Relaxed structures: Mg2SbTe2

In Mg2SbTe2, every Te atom was replaced by S or Se. Each began in the structure of Mg2SbTe2, and the atoms and the lattice relaxed within its symmetry.

Mg2SbTe2 (P63/mmc), unstable to distortion according to a learned potential, relaxed in r2SCAN+D4 (VASP):
{"group": "P6_3/mmc", "cell": {"a": 4.459, "c": 16.415}, "sites": [["Mg", "4e", 0, 0, 0.1518], ["Sb", "2c", "1/3", "2/3", 0.25], ["Te", "4f", "1/3", "2/3", 0.5803]]}

Mg2SbTe2 (P63/mmc), unstable to distortion according to a learned potential, relaxed in LDA (CP2K):
{"group": "P6_3/mmc", "cell": {"a": 4.417, "c": 16.247}, "sites": [["Mg", "4e", 0, 0, 0.1506], ["Sb", "2c", "1/3", "2/3", 0.25], ["Te", "4f", "1/3", "2/3", 0.5735]]}

Mg2SbS2 (P63/mmc), unstable to distortion according to a learned potential, relaxed in PBE+D3(BJ) (VASP):
{"group": "P6_3/mmc", "cell": {"a": 3.927, "c": 17.217}, "sites": [["Mg", "4e", 0, 0, 0.116], ["S", "4f", "1/3", "2/3", 0.5767], ["Sb", "2c", "1/3", "2/3", 0.25]]}

Mg2SbS2 (P63/mmc), unstable to distortion according to a learned potential, relaxed in r2SCAN+D4 (VASP):
{"group": "P6_3/mmc", "cell": {"a": 3.935, "c": 18.222}, "sites": [["Mg", "4e", 0, 0, 0.114], ["S", "4f", "1/3", "2/3", 0.5808], ["Sb", "2c", "1/3", "2/3", 0.25]]}

Mg2SbS2 (P63/mmc), unstable to distortion according to a learned potential, relaxed in LDA (CP2K):
{"group": "P6_3/mmc", "cell": {"a": 3.917, "c": 17.012}, "sites": [["Mg", "4e", 0, 0, 0.1138], ["S", "4f", "1/3", "2/3", 0.5706], ["Sb", "2c", "1/3", "2/3", 0.25]]}

Mg2SbSe2 (P63/mmc), unstable to distortion according to a learned potential, relaxed in PBE+D3(BJ) (VASP):
{"group": "P6_3/mmc", "cell": {"a": 4.128, "c": 16.31}, "sites": [["Mg", "4e", 0, 0, 0.1308], ["Sb", "2c", "1/3", "2/3", 0.25], ["Se", "4f", "1/3", "2/3", 0.5758]]}

Mg2SbSe2 (P63/mmc), unstable to distortion according to a learned potential, relaxed in r2SCAN+D4 (VASP):
{"group": "P6_3/mmc", "cell": {"a": 4.113, "c": 17.221}, "sites": [["Mg", "4e", 0, 0, 0.1287], ["Sb", "2c", "1/3", "2/3", 0.25], ["Se", "4f", "1/3", "2/3", 0.5798]]}

Mg2SbSe2 (P63/mmc), unstable to distortion according to a learned potential, relaxed in LDA (CP2K):
{"group": "P6_3/mmc", "cell": {"a": 4.097, "c": 16.49}, "sites": [["Mg", "4e", 0, 0, 0.1294], ["Sb", "2c", "1/3", "2/3", 0.25], ["Se", "4f", "1/3", "2/3", 0.5713]]}

Mg2SbSe2 (P63/mmc), held on the lattice of Mg2SbTe2, relaxed in r2SCAN+D3(BJ) (VASP):
{"group": "P6_3/mmc", "cell": {"a": 4.442, "c": 16.353}, "sites": [["Mg", "4e", 0, 0, 0.1362], ["Sb", "2c", "1/3", "2/3", 0.25], ["Se", "4f", "1/3", "2/3", 0.5937]]}

Mg2SbSe2 (P63/mmc), held on the lattice of Mg2SbTe2, relaxed in PBE+D3(BJ) (VASP):
{"group": "P6_3/mmc", "cell": {"a": 4.401, "c": 16.205}, "sites": [["Mg", "4e", 0, 0, 0.1325], ["Sb", "2c", "1/3", "2/3", 0.25], ["Se", "4f", "1/3", "2/3", 0.5868]]}

Mg2SbSe2 (P63/mmc), held on the lattice of Mg2SbTe2, relaxed in r2SCAN+D4 (VASP):
{"group": "P6_3/mmc", "cell": {"a": 4.459, "c": 16.418}, "sites": [["Mg", "4e", 0, 0, 0.1398], ["Sb", "2c", "1/3", "2/3", 0.25], ["Se", "4f", "1/3", "2/3", 0.5977]]}

Mg2SbSe2 (P63/mmc), held on the lattice of Mg2SbTe2, relaxed in LDA (CP2K):
{"group": "P6_3/mmc", "cell": {"a": 4.416, "c": 16.25}, "sites": [["Mg", "4e", 0, 0, 0.1318], ["Sb", "2c", "1/3", "2/3", 0.25], ["Se", "4f", "1/3", "2/3", 0.5843]]}
